Relaxed structures: Mg5ZnO6

One point defect at a time was put into Mg5ZnO6: O vacancy (site 5 of 6); Mg vacancy (site 4 of 5); Mg vacancy (site 5 of 5). The perfect cell has 36 atoms. Its lattice was held, and the atoms relaxed.

A neutral O vacancy (site 5 of 6) in Mg5ZnO6 (Cm), 36-atom cell, relaxed in PBEsol:
35
Lattice="0.1078 0 -7.3621 5.1901 -5.2327 0.0307 -5.1901 -5.2327 -0.0307" pbc="T T T"
Zn -1.519 -5.233 -7.311
Zn -1.323 -8.733 -7.172
Zn -1.323 -1.732 -7.172
O -1.916 -7.005 -6.336
O 3.276 -5.233 -6.316
O -1.916 -3.46 -6.336
O 0.422 -8.721 -5.889
O 0.408 -5.233 -5.909
O 0.422 -1.744 -5.889
Mg -0.21 -6.96 -5.144
Mg 4.98 -5.233 -5.109
Mg -0.21 -3.505 -5.144
Mg -3.093 -6.983 -4.693
Mg 2.084 -5.233 -4.682
Mg -3.093 -3.482 -4.693
O 1.508 -6.976 -3.866
O -3.671 -5.233 -3.853
O 1.508 -3.49 -3.866
O -1.377 -6.986 -3.484
O 3.796 -5.233 -3.46
O -1.377 -3.48 -3.484
Mg -1.945 -5.233 -2.678
Mg 3.193 -6.981 -2.632
Mg 3.193 -3.484 -2.632
Mg 0.317 -6.983 -2.255
Mg -4.941 -5.233 -2.327
Mg 0.317 -3.482 -2.255
O -0.254 -5.233 -1.458
O -0.233 -8.747 -1.431
O -0.233 -1.718 -1.431
O 2.004 -6.966 -1.023
O 2.004 -3.499 -1.023
Mg 1.46 -8.688 -0.163
Mg 1.419 -5.233 -0.185
Mg 1.46 -1.778 -0.163

A neutral Mg vacancy (site 4 of 5) in Mg5ZnO6 (Cm), 36-atom cell, spin-polarized, relaxed in PBEsol:
35
Lattice="0.1078 0 -7.3621 5.1901 -5.2327 0.0307 -5.1901 -5.2327 -0.0307" pbc="T T T"
Zn -1.324 -5.233 -7.162
Zn -1.252 -8.791 -7.104
Zn -1.252 -1.674 -7.104
O 3.17 -5.233 -6.411
O -1.946 -6.974 -6.342
O -1.946 -3.491 -6.342
O 0.406 -8.558 -6.019
O 0.327 -5.233 -5.962
O 0.406 -1.907 -6.019
Mg -0.241 -6.953 -5.106
Mg -0.241 -3.512 -5.106
Mg -3.216 -6.911 -4.72
Mg 2.245 -5.233 -4.651
Mg -3.216 -3.555 -4.72
O 1.485 -6.987 -3.899
O 1.485 -3.478 -3.899
O -3.601 -5.233 -3.788
O -1.381 -6.973 -3.466
O -1.381 -3.492 -3.466
O 3.656 -5.233 -3.277
Mg -1.955 -5.233 -2.656
Mg 3.201 -7.005 -2.629
Mg 3.201 -3.461 -2.629
Mg -4.98 -5.233 -2.419
Mg 0.313 -6.984 -2.267
Mg 0.313 -3.481 -2.267
O -0.235 -8.727 -1.435
O -0.24 -5.233 -1.436
O -0.235 -1.738 -1.435
O 2.045 -6.991 -1.016
O -3.081 -5.233 -0.994
O 2.045 -3.474 -1.016
Mg 1.471 -8.715 -0.217
Mg 1.44 -5.233 -0.224
Mg 1.471 -1.75 -0.217

A neutral Mg vacancy (site 5 of 5) in Mg5ZnO6 (Cm), 36-atom cell, spin-polarized, relaxed in PBEsol:
35
Lattice="0.1078 0 -7.3621 5.1901 -5.2327 0.0307 -5.1901 -5.2327 -0.0307" pbc="T T T"
Zn -1.37 -5.233 -7.316
Zn -1.309 -8.702 -7.185
Zn -1.309 -1.763 -7.185
O -1.932 -6.964 -6.364
O -1.932 -3.502 -6.364
O 3.265 -5.233 -6.307
O 0.329 -8.704 -5.974
O 0.329 -1.761 -5.974
O 0.386 -5.233 -5.915
Mg -0.21 -6.973 -5.132
Mg 4.938 -5.233 -5.101
Mg -0.21 -3.492 -5.132
Mg -3.021 -6.927 -4.589
Mg 2.085 -5.233 -4.645
Mg -3.021 -3.538 -4.589
O -3.817 -5.233 -4.026
O 1.476 -6.973 -3.86
O 1.476 -3.492 -3.86
O -1.351 -7.155 -3.566
O -1.351 -3.311 -3.566
O 3.779 -5.233 -3.44
Mg 3.203 -6.944 -2.637
Mg 3.203 -3.521 -2.637
Mg 0.159 -6.91 -2.318
Mg -4.764 -5.233 -2.303
Mg 0.159 -3.555 -2.318
O -0.232 -8.709 -1.433
O -0.232 -1.757 -1.433
O -0.129 -5.233 -1.338
O 2.099 -6.965 -0.963
O 2.099 -3.5 -0.963
O -3.243 -5.233 -0.89
Mg 1.451 -8.696 -0.186
Mg 1.477 -5.233 -0.159
Mg 1.451 -1.769 -0.186
